Relaxed structures: Ga2Al3P4As

One point defect at a time was put into Ga2Al3P4As: As-on-Al antisite (site 3 of 3); Ga-on-P antisite (site 3 of 4); Ga vacancy (next to 3 As and 1 P). The perfect cell has 30 atoms. Its lattice was held, and the atoms relaxed.

Ga2Al3P4As (Cm), relaxed in PBEsol (VASP):
{"group": "Cm", "cell": {"a": 6.738, "b": 3.89, "c": 16.035, "beta": 98.05}, "sites": [["Al", "2a", 0.0983, 0.5, 0.795], ["Al", "2a", 0.3001, 0.5, 0.4002], ["Al", "2a", 0.4005, 0, 0.2019], ["As", "2a", 0.1501, 0.5, 0.9496], ["Ga", "2a", 0.0019, 0, 0.005], ["Ga", "2a", 0.1992, 0, 0.5978], ["P", "2a", 0.0509, 0, 0.1534], ["P", "2a", 0.2488, 0, 0.7466], ["P", "2a", 0.3497, 0.5, 0.5492], ["P", "2a", 0.4505, 0, 0.3514]]}

A neutral As-on-Al antisite (site 3 of 3) in Ga2Al3P4As (Cm), 30-atom cell, relaxed in PBEsol (VASP):
30
Lattice="0 -6.7384 0 -5.8356 3.3692 0 1.9452 -1.1231 -15.877" pbc="T T T"
Ga -3.881 -4.487 -15.817
Ga 0 -4.503 -15.817
Ga -1.955 -1.117 -15.822
P -0.002 -4.606 -13.477
P -3.793 -4.433 -13.477
P -2.049 -1.063 -13.483
Al -3.892 -2.244 -12.653
As -0.003 -2.244 -12.683
Al -1.947 1.123 -12.653
P -3.886 -2.248 -10.29
P -1.942 1.12 -10.29
P 0.005 -2.249 -10.19
Al 0.004 -6.724 -9.506
Al -1.955 -3.38 -9.506
Al -3.873 -0.01 -9.504
P -0.002 -6.732 -7.148
P -1.951 -3.371 -7.148
P -3.89 0 -7.145
Ga -0.003 -4.488 -6.38
Ga -1.945 -1.123 -6.388
Ga -3.895 2.247 -6.38
P 0.002 -4.491 -4.02
P -1.943 -1.124 -4.032
P -3.89 2.244 -4.02
Al -3.885 -2.245 -3.266
Al -0.003 -2.245 -3.263
Al -1.944 1.118 -3.266
As -3.883 -2.242 -0.813
As -0.009 -2.241 -0.813
As -1.945 1.114 -0.813

A neutral Ga-on-P antisite (site 3 of 4) in Ga2Al3P4As (Cm), 30-atom cell, spin-polarized, relaxed in PBEsol (VASP):
30
Lattice="0 -6.7384 0 -5.8356 3.3692 0 1.9452 -1.1231 -15.877" pbc="T T T"
Ga -3.878 -4.482 -15.817
Ga -0.002 -4.508 -15.817
Ga -1.959 -1.115 -15.821
P -3.883 -4.48 -13.471
P -0.007 -4.504 -13.471
P -1.971 -1.108 -13.477
Al -0.013 -2.239 -12.787
Al -3.897 -2.242 -12.679
Al -1.952 1.126 -12.679
P -3.881 -2.245 -10.304
Ga 0.005 -2.249 -10.327
P -1.941 1.114 -10.304
Al 0.011 -6.673 -9.485
Al -1.996 -3.412 -9.485
Al -3.831 -0.034 -9.474
P 0.003 -6.73 -7.123
P -1.951 -3.376 -7.123
P -3.879 -0.007 -7.116
Ga 0.002 -4.487 -6.363
Ga -1.936 -1.129 -6.368
Ga -3.894 2.242 -6.363
P 0 -4.489 -4.003
P -1.942 -1.125 -4.01
P -3.893 2.245 -4.003
Al -3.888 -2.245 -3.258
Al -1.945 1.121 -3.258
Al -0.002 -2.245 -3.248
As -3.88 -2.24 -0.811
As -0.013 -2.239 -0.805
As -1.945 1.111 -0.811

A neutral Ga vacancy (next to 3 As and 1 P) in Ga2Al3P4As (Cm), 30-atom cell, relaxed in PBEsol (VASP):
29
Lattice="0 -6.7384 0 -5.8356 3.3692 0 1.9452 -1.1231 -15.877" pbc="T T T"
Ga -0.001 -4.494 -15.843
Ga -1.945 -1.121 -15.843
P -3.883 2.242 -13.612
P 0.003 -4.494 -13.468
P -1.942 -1.125 -13.468
Al -3.887 -2.297 -12.75
Al 0.046 -2.223 -12.75
Al -1.981 1.144 -12.745
P -3.891 -2.256 -10.335
P 0.008 -2.241 -10.335
P -1.946 1.124 -10.333
Al -1.942 -3.37 -9.556
Al -3.888 -0.002 -9.556
Al 0.002 -0.001 -9.544
P -1.944 -3.367 -7.162
P -3.892 -0.002 -7.162
P -0.003 0.002 -7.142
Ga 0 -4.483 -6.364
Ga -1.953 -1.128 -6.364
Ga -3.884 2.243 -6.371
P -0.004 -4.475 -3.982
P -1.963 -1.128 -3.982
P -3.883 2.242 -3.987
Al -3.917 -2.257 -3.179
Al -0.004 -2.218 -3.179
Al -1.93 1.114 -3.179
As -4.179 -2.411 -0.689
As -0.001 -1.914 -0.689
As -1.661 0.959 -0.696
